Relaxed structures: CdZn4Te5

Biaxial strain was applied to CdZn4Te5 in the (0001) plane. Positive strain is tensile. The atoms and the rest of the lattice relaxed, so that the only stress is the imposed one.

CdZn4Te5 (P3m1), relaxed in PBEsol:
{"group": "P3m1", "cell": {"a": 4.332, "c": 35.814}, "sites": [["Cd", "1a", 0, 0, 0.0002], ["Cd", "1a", 0, 0, 0.2072], ["Te", "1a", 0, 0, 0.078], ["Te", "1a", 0, 0, 0.2851], ["Te", "1a", 0, 0, 0.4803], ["Te", "1a", 0, 0, 0.6756], ["Te", "1a", 0, 0, 0.8709], ["Te", "1b", "1/3", "2/3", 0.1751], ["Te", "1b", "1/3", "2/3", 0.3827], ["Te", "1b", "1/3", "2/3", 0.5779], ["Te", "1b", "1/3", "2/3", 0.7732], ["Te", "1b", "1/3", "2/3", 0.968], ["Zn", "1a", 0, 0, 0.4068], ["Zn", "1a", 0, 0, 0.602], ["Zn", "1a", 0, 0, 0.7973], ["Zn", "1b", "1/3", "2/3", 0.1018], ["Zn", "1b", "1/3", "2/3", 0.3091], ["Zn", "1b", "1/3", "2/3", 0.5044], ["Zn", "1b", "1/3", "2/3", 0.6997], ["Zn", "1b", "1/3", "2/3", 0.8948]]}

CdZn4Te5 (P3m1), relaxed in r2SCAN+rVV10:
{"group": "P3m1", "cell": {"a": 4.342, "c": 35.973}, "sites": [["Cd", "1a", 0, 0, 0.0002], ["Cd", "1a", 0, 0, 0.2074], ["Te", "1a", 0, 0, 0.078], ["Te", "1a", 0, 0, 0.2853], ["Te", "1a", 0, 0, 0.4803], ["Te", "1a", 0, 0, 0.6755], ["Te", "1a", 0, 0, 0.8706], ["Te", "1b", "1/3", "2/3", 0.175], ["Te", "1b", "1/3", "2/3", 0.3828], ["Te", "1b", "1/3", "2/3", 0.5779], ["Te", "1b", "1/3", "2/3", 0.773], ["Te", "1b", "1/3", "2/3", 0.9677], ["Zn", "1a", 0, 0, 0.407], ["Zn", "1a", 0, 0, 0.6021], ["Zn", "1a", 0, 0, 0.7973], ["Zn", "1b", "1/3", "2/3", 0.1018], ["Zn", "1b", "1/3", "2/3", 0.3094], ["Zn", "1b", "1/3", "2/3", 0.5045], ["Zn", "1b", "1/3", "2/3", 0.6997], ["Zn", "1b", "1/3", "2/3", 0.8946]]}

CdZn4Te5 (P3m1), -2% biaxial strain in the (0001) plane, relaxed in r2SCAN:
{"group": "P3m1", "cell": {"a": 4.281, "c": 36.549}, "sites": [["Cd", "1a", 0, 0, 0.0007], ["Cd", "1a", 0, 0, 0.2082], ["Te", "1a", 0, 0, 0.0775], ["Te", "1a", 0, 0, 0.2851], ["Te", "1a", 0, 0, 0.48], ["Te", "1a", 0, 0, 0.6749], ["Te", "1a", 0, 0, 0.8699], ["Te", "1b", "1/3", "2/3", 0.1745], ["Te", "1b", "1/3", "2/3", 0.3825], ["Te", "1b", "1/3", "2/3", 0.5775], ["Te", "1b", "1/3", "2/3", 0.7724], ["Te", "1b", "1/3", "2/3", 0.9669], ["Zn", "1a", 0, 0, 0.4076], ["Zn", "1a", 0, 0, 0.6026], ["Zn", "1a", 0, 0, 0.7975], ["Zn", "1b", "1/3", "2/3", 0.1023], ["Zn", "1b", "1/3", "2/3", 0.3101], ["Zn", "1b", "1/3", "2/3", 0.5051], ["Zn", "1b", "1/3", "2/3", 0.7], ["Zn", "1b", "1/3", "2/3", 0.8948]]}

CdZn4Te5 (P3m1), -2% biaxial strain in the (0001) plane, relaxed in PBEsol:
{"group": "P3m1", "cell": {"a": 4.246, "c": 36.242}, "sites": [["Cd", "1a", 0, 0, 0.0008], ["Cd", "1a", 0, 0, 0.2082], ["Te", "1a", 0, 0, 0.0775], ["Te", "1a", 0, 0, 0.2849], ["Te", "1a", 0, 0, 0.4799], ["Te", "1a", 0, 0, 0.675], ["Te", "1a", 0, 0, 0.87], ["Te", "1b", "1/3", "2/3", 0.1745], ["Te", "1b", "1/3", "2/3", 0.3824], ["Te", "1b", "1/3", "2/3", 0.5774], ["Te", "1b", "1/3", "2/3", 0.7725], ["Te", "1b", "1/3", "2/3", 0.9671], ["Zn", "1a", 0, 0, 0.4075], ["Zn", "1a", 0, 0, 0.6026], ["Zn", "1a", 0, 0, 0.7976], ["Zn", "1b", "1/3", "2/3", 0.1023], ["Zn", "1b", "1/3", "2/3", 0.3099], ["Zn", "1b", "1/3", "2/3", 0.505], ["Zn", "1b", "1/3", "2/3", 0.7001], ["Zn", "1b", "1/3", "2/3", 0.895]]}

CdZn4Te5 (P3m1), -2% biaxial strain in the (0001) plane, relaxed in r2SCAN+rVV10:
{"group": "P3m1", "cell": {"a": 4.255, "c": 36.394}, "sites": [["Cd", "1a", 0, 0, 0.0008], ["Cd", "1a", 0, 0, 0.2084], ["Te", "1a", 0, 0, 0.0775], ["Te", "1a", 0, 0, 0.2851], ["Te", "1a", 0, 0, 0.48], ["Te", "1a", 0, 0, 0.6749], ["Te", "1a", 0, 0, 0.8698], ["Te", "1b", "1/3", "2/3", 0.1744], ["Te", "1b", "1/3", "2/3", 0.3825], ["Te", "1b", "1/3", "2/3", 0.5774], ["Te", "1b", "1/3", "2/3", 0.7723], ["Te", "1b", "1/3", "2/3", 0.9667], ["Zn", "1a", 0, 0, 0.4077], ["Zn", "1a", 0, 0, 0.6026], ["Zn", "1a", 0, 0, 0.7975], ["Zn", "1b", "1/3", "2/3", 0.1024], ["Zn", "1b", "1/3", "2/3", 0.3102], ["Zn", "1b", "1/3", "2/3", 0.5052], ["Zn", "1b", "1/3", "2/3", 0.7001], ["Zn", "1b", "1/3", "2/3", 0.8948]]}

CdZn4Te5 (P3m1), -1% biaxial strain in the (0001) plane, relaxed in r2SCAN:
{"group": "P3m1", "cell": {"a": 4.325, "c": 36.344}, "sites": [["Cd", "1a", 0, 0, 0.0003], ["Cd", "1a", 0, 0, 0.2077], ["Te", "1a", 0, 0, 0.0778], ["Te", "1a", 0, 0, 0.2852], ["Te", "1a", 0, 0, 0.4802], ["Te", "1a", 0, 0, 0.6752], ["Te", "1a", 0, 0, 0.8703], ["Te", "1b", "1/3", "2/3", 0.1748], ["Te", "1b", "1/3", "2/3", 0.3827], ["Te", "1b", "1/3", "2/3", 0.5777], ["Te", "1b", "1/3", "2/3", 0.7728], ["Te", "1b", "1/3", "2/3", 0.9673], ["Zn", "1a", 0, 0, 0.4073], ["Zn", "1a", 0, 0, 0.6023], ["Zn", "1a", 0, 0, 0.7974], ["Zn", "1b", "1/3", "2/3", 0.1021], ["Zn", "1b", "1/3", "2/3", 0.3097], ["Zn", "1b", "1/3", "2/3", 0.5048], ["Zn", "1b", "1/3", "2/3", 0.6999], ["Zn", "1b", "1/3", "2/3", 0.8947]]}

CdZn4Te5 (P3m1), -1% biaxial strain in the (0001) plane, relaxed in PBEsol:
{"group": "P3m1", "cell": {"a": 4.289, "c": 36.025}, "sites": [["Cd", "1a", 0, 0, 0.0005], ["Cd", "1a", 0, 0, 0.2077], ["Te", "1a", 0, 0, 0.0778], ["Te", "1a", 0, 0, 0.285], ["Te", "1a", 0, 0, 0.4801], ["Te", "1a", 0, 0, 0.6753], ["Te", "1a", 0, 0, 0.8705], ["Te", "1b", "1/3", "2/3", 0.1748], ["Te", "1b", "1/3", "2/3", 0.3825], ["Te", "1b", "1/3", "2/3", 0.5777], ["Te", "1b", "1/3", "2/3", 0.7729], ["Te", "1b", "1/3", "2/3", 0.9676], ["Zn", "1a", 0, 0, 0.4071], ["Zn", "1a", 0, 0, 0.6023], ["Zn", "1a", 0, 0, 0.7975], ["Zn", "1b", "1/3", "2/3", 0.102], ["Zn", "1b", "1/3", "2/3", 0.3095], ["Zn", "1b", "1/3", "2/3", 0.5047], ["Zn", "1b", "1/3", "2/3", 0.6999], ["Zn", "1b", "1/3", "2/3", 0.8948]]}

CdZn4Te5 (P3m1), -1% biaxial strain in the (0001) plane, relaxed in r2SCAN+rVV10:
{"group": "P3m1", "cell": {"a": 4.298, "c": 36.181}, "sites": [["Cd", "1a", 0, 0, 0.0005], ["Cd", "1a", 0, 0, 0.2079], ["Te", "1a", 0, 0, 0.0777], ["Te", "1a", 0, 0, 0.2852], ["Te", "1a", 0, 0, 0.4802], ["Te", "1a", 0, 0, 0.6752], ["Te", "1a", 0, 0, 0.8702], ["Te", "1b", "1/3", "2/3", 0.1747], ["Te", "1b", "1/3", "2/3", 0.3827], ["Te", "1b", "1/3", "2/3", 0.5777], ["Te", "1b", "1/3", "2/3", 0.7727], ["Te", "1b", "1/3", "2/3", 0.9672], ["Zn", "1a", 0, 0, 0.4073], ["Zn", "1a", 0, 0, 0.6024], ["Zn", "1a", 0, 0, 0.7974], ["Zn", "1b", "1/3", "2/3", 0.1021], ["Zn", "1b", "1/3", "2/3", 0.3098], ["Zn", "1b", "1/3", "2/3", 0.5048], ["Zn", "1b", "1/3", "2/3", 0.6999], ["Zn", "1b", "1/3", "2/3", 0.8946]]}

CdZn4Te5 (P3m1), +1% biaxial strain in the (0001) plane, relaxed in r2SCAN:
{"group": "P3m1", "cell": {"a": 4.412, "c": 35.95}, "sites": [["Cd", "1a", 0, 0, 0.2068], ["Cd", "1a", 0, 0, 0.9997], ["Te", "1a", 0, 0, 0.0783], ["Te", "1a", 0, 0, 0.2853], ["Te", "1a", 0, 0, 0.4805], ["Te", "1a", 0, 0, 0.6758], ["Te", "1a", 0, 0, 0.8711], ["Te", "1b", "1/3", "2/3", 0.1753], ["Te", "1b", "1/3", "2/3", 0.3829], ["Te", "1b", "1/3", "2/3", 0.5781], ["Te", "1b", "1/3", "2/3", 0.7734], ["Te", "1b", "1/3", "2/3", 0.9683], ["Zn", "1a", 0, 0, 0.4066], ["Zn", "1a", 0, 0, 0.6019], ["Zn", "1a", 0, 0, 0.7972], ["Zn", "1b", "1/3", "2/3", 0.1016], ["Zn", "1b", "1/3", "2/3", 0.3089], ["Zn", "1b", "1/3", "2/3", 0.5042], ["Zn", "1b", "1/3", "2/3", 0.6995], ["Zn", "1b", "1/3", "2/3", 0.8946]]}

CdZn4Te5 (P3m1), +1% biaxial strain in the (0001) plane, relaxed in PBEsol:
{"group": "P3m1", "cell": {"a": 4.376, "c": 35.608}, "sites": [["Cd", "1a", 0, 0, 0.2067], ["Cd", "1a", 0, 0, 0.9998], ["Te", "1a", 0, 0, 0.0783], ["Te", "1a", 0, 0, 0.2852], ["Te", "1a", 0, 0, 0.4805], ["Te", "1a", 0, 0, 0.6759], ["Te", "1a", 0, 0, 0.8713], ["Te", "1b", "1/3", "2/3", 0.1754], ["Te", "1b", "1/3", "2/3", 0.3828], ["Te", "1b", "1/3", "2/3", 0.5782], ["Te", "1b", "1/3", "2/3", 0.7736], ["Te", "1b", "1/3", "2/3", 0.9685], ["Zn", "1a", 0, 0, 0.4064], ["Zn", "1a", 0, 0, 0.6018], ["Zn", "1a", 0, 0, 0.7972], ["Zn", "1b", "1/3", "2/3", 0.1016], ["Zn", "1b", "1/3", "2/3", 0.3087], ["Zn", "1b", "1/3", "2/3", 0.5041], ["Zn", "1b", "1/3", "2/3", 0.6995], ["Zn", "1b", "1/3", "2/3", 0.8947]]}

CdZn4Te5 (P3m1), +1% biaxial strain in the (0001) plane, relaxed in r2SCAN+rVV10:
{"group": "P3m1", "cell": {"a": 4.385, "c": 35.771}, "sites": [["Cd", "1a", 0, 0, 0.2069], ["Cd", "1a", 0, 0, 0.9998], ["Te", "1a", 0, 0, 0.0783], ["Te", "1a", 0, 0, 0.2854], ["Te", "1a", 0, 0, 0.4805], ["Te", "1a", 0, 0, 0.6758], ["Te", "1a", 0, 0, 0.8711], ["Te", "1b", "1/3", "2/3", 0.1753], ["Te", "1b", "1/3", "2/3", 0.3829], ["Te", "1b", "1/3", "2/3", 0.5781], ["Te", "1b", "1/3", "2/3", 0.7734], ["Te", "1b", "1/3", "2/3", 0.9681], ["Zn", "1a", 0, 0, 0.4066], ["Zn", "1a", 0, 0, 0.6019], ["Zn", "1a", 0, 0, 0.7972], ["Zn", "1b", "1/3", "2/3", 0.1016], ["Zn", "1b", "1/3", "2/3", 0.309], ["Zn", "1b", "1/3", "2/3", 0.5043], ["Zn", "1b", "1/3", "2/3", 0.6995], ["Zn", "1b", "1/3", "2/3", 0.8945]]}

CdZn4Te5 (P3m1), +2% biaxial strain in the (0001) plane, relaxed in r2SCAN:
{"group": "P3m1", "cell": {"a": 4.456, "c": 35.761}, "sites": [["Cd", "1a", 0, 0, 0.2063], ["Cd", "1a", 0, 0, 0.9994], ["Te", "1a", 0, 0, 0.0785], ["Te", "1a", 0, 0, 0.2853], ["Te", "1a", 0, 0, 0.4806], ["Te", "1a", 0, 0, 0.676], ["Te", "1a", 0, 0, 0.8715], ["Te", "1b", "1/3", "2/3", 0.1756], ["Te", "1b", "1/3", "2/3", 0.3829], ["Te", "1b", "1/3", "2/3", 0.5783], ["Te", "1b", "1/3", "2/3", 0.7738], ["Te", "1b", "1/3", "2/3", 0.9687], ["Zn", "1a", 0, 0, 0.4063], ["Zn", "1a", 0, 0, 0.6017], ["Zn", "1a", 0, 0, 0.7971], ["Zn", "1b", "1/3", "2/3", 0.1014], ["Zn", "1b", "1/3", "2/3", 0.3085], ["Zn", "1b", "1/3", "2/3", 0.504], ["Zn", "1b", "1/3", "2/3", 0.6994], ["Zn", "1b", "1/3", "2/3", 0.8946]]}

CdZn4Te5 (P3m1), +2% biaxial strain in the (0001) plane, relaxed in PBEsol:
{"group": "P3m1", "cell": {"a": 4.419, "c": 35.409}, "sites": [["Cd", "1a", 0, 0, 0.2062], ["Cd", "1a", 0, 0, 0.9995], ["Te", "1a", 0, 0, 0.0786], ["Te", "1a", 0, 0, 0.2853], ["Te", "1a", 0, 0, 0.4806], ["Te", "1a", 0, 0, 0.6761], ["Te", "1a", 0, 0, 0.8717], ["Te", "1b", "1/3", "2/3", 0.1757], ["Te", "1b", "1/3", "2/3", 0.3829], ["Te", "1b", "1/3", "2/3", 0.5784], ["Te", "1b", "1/3", "2/3", 0.7739], ["Te", "1b", "1/3", "2/3", 0.969], ["Zn", "1a", 0, 0, 0.4061], ["Zn", "1a", 0, 0, 0.6016], ["Zn", "1a", 0, 0, 0.7971], ["Zn", "1b", "1/3", "2/3", 0.1013], ["Zn", "1b", "1/3", "2/3", 0.3083], ["Zn", "1b", "1/3", "2/3", 0.5038], ["Zn", "1b", "1/3", "2/3", 0.6993], ["Zn", "1b", "1/3", "2/3", 0.8947]]}

CdZn4Te5 (P3m1), +2% biaxial strain in the (0001) plane, relaxed in r2SCAN+rVV10:
{"group": "P3m1", "cell": {"a": 4.429, "c": 35.575}, "sites": [["Cd", "1a", 0, 0, 0.2064], ["Cd", "1a", 0, 0, 0.9995], ["Te", "1a", 0, 0, 0.0785], ["Te", "1a", 0, 0, 0.2854], ["Te", "1a", 0, 0, 0.4807], ["Te", "1a", 0, 0, 0.6761], ["Te", "1a", 0, 0, 0.8715], ["Te", "1b", "1/3", "2/3", 0.1755], ["Te", "1b", "1/3", "2/3", 0.383], ["Te", "1b", "1/3", "2/3", 0.5784], ["Te", "1b", "1/3", "2/3", 0.7737], ["Te", "1b", "1/3", "2/3", 0.9686], ["Zn", "1a", 0, 0, 0.4063], ["Zn", "1a", 0, 0, 0.6017], ["Zn", "1a", 0, 0, 0.7971], ["Zn", "1b", "1/3", "2/3", 0.1014], ["Zn", "1b", "1/3", "2/3", 0.3086], ["Zn", "1b", "1/3", "2/3", 0.504], ["Zn", "1b", "1/3", "2/3", 0.6994], ["Zn", "1b", "1/3", "2/3", 0.8945]]}

CdZn4Te5 (P3m1), +2% biaxial strain in the (0001) plane, other dimensions held, relaxed in r2SCAN:
{"group": "P3m1", "cell": {"a": 4.456, "c": 36.147}, "sites": [["Cd", "1a", 0, 0, 0.2064], ["Cd", "1a", 0, 0, 0.9995], ["Te", "1a", 0, 0, 0.0783], ["Te", "1a", 0, 0, 0.2852], ["Te", "1a", 0, 0, 0.4805], ["Te", "1a", 0, 0, 0.6759], ["Te", "1a", 0, 0, 0.8713], ["Te", "1b", "1/3", "2/3", 0.1754], ["Te", "1b", "1/3", "2/3", 0.3828], ["Te", "1b", "1/3", "2/3", 0.5782], ["Te", "1b", "1/3", "2/3", 0.7736], ["Te", "1b", "1/3", "2/3", 0.9685], ["Zn", "1a", 0, 0, 0.4065], ["Zn", "1a", 0, 0, 0.6019], ["Zn", "1a", 0, 0, 0.7973], ["Zn", "1b", "1/3", "2/3", 0.1016], ["Zn", "1b", "1/3", "2/3", 0.3088], ["Zn", "1b", "1/3", "2/3", 0.5042], ["Zn", "1b", "1/3", "2/3", 0.6996], ["Zn", "1b", "1/3", "2/3", 0.8947]]}

CdZn4Te5 (P3m1), +2% biaxial strain in the (0001) plane, other dimensions held, relaxed in PBEsol:
{"group": "P3m1", "cell": {"a": 4.419, "c": 35.814}, "sites": [["Cd", "1a", 0, 0, 0.2064], ["Cd", "1a", 0, 0, 0.9997], ["Te", "1a", 0, 0, 0.0783], ["Te", "1a", 0, 0, 0.2851], ["Te", "1a", 0, 0, 0.4805], ["Te", "1a", 0, 0, 0.6759], ["Te", "1a", 0, 0, 0.8715], ["Te", "1b", "1/3", "2/3", 0.1755], ["Te", "1b", "1/3", "2/3", 0.3827], ["Te", "1b", "1/3", "2/3", 0.5782], ["Te", "1b", "1/3", "2/3", 0.7737], ["Te", "1b", "1/3", "2/3", 0.9688], ["Zn", "1a", 0, 0, 0.4063], ["Zn", "1a", 0, 0, 0.6018], ["Zn", "1a", 0, 0, 0.7973], ["Zn", "1b", "1/3", "2/3", 0.1016], ["Zn", "1b", "1/3", "2/3", 0.3085], ["Zn", "1b", "1/3", "2/3", 0.504], ["Zn", "1b", "1/3", "2/3", 0.6995], ["Zn", "1b", "1/3", "2/3", 0.8948]]}

CdZn4Te5 (P3m1), +2% biaxial strain in the (0001) plane, other dimensions held, relaxed in r2SCAN+rVV10:
{"group": "P3m1", "cell": {"a": 4.429, "c": 35.974}, "sites": [["Cd", "1a", 0, 0, 0.2066], ["Cd", "1a", 0, 0, 0.9997], ["Te", "1a", 0, 0, 0.0783], ["Te", "1a", 0, 0, 0.2852], ["Te", "1a", 0, 0, 0.4805], ["Te", "1a", 0, 0, 0.6759], ["Te", "1a", 0, 0, 0.8712], ["Te", "1b", "1/3", "2/3", 0.1754], ["Te", "1b", "1/3", "2/3", 0.3828], ["Te", "1b", "1/3", "2/3", 0.5782], ["Te", "1b", "1/3", "2/3", 0.7735], ["Te", "1b", "1/3", "2/3", 0.9684], ["Zn", "1a", 0, 0, 0.4065], ["Zn", "1a", 0, 0, 0.6019], ["Zn", "1a", 0, 0, 0.7972], ["Zn", "1b", "1/3", "2/3", 0.1016], ["Zn", "1b", "1/3", "2/3", 0.3088], ["Zn", "1b", "1/3", "2/3", 0.5042], ["Zn", "1b", "1/3", "2/3", 0.6995], ["Zn", "1b", "1/3", "2/3", 0.8947]]}
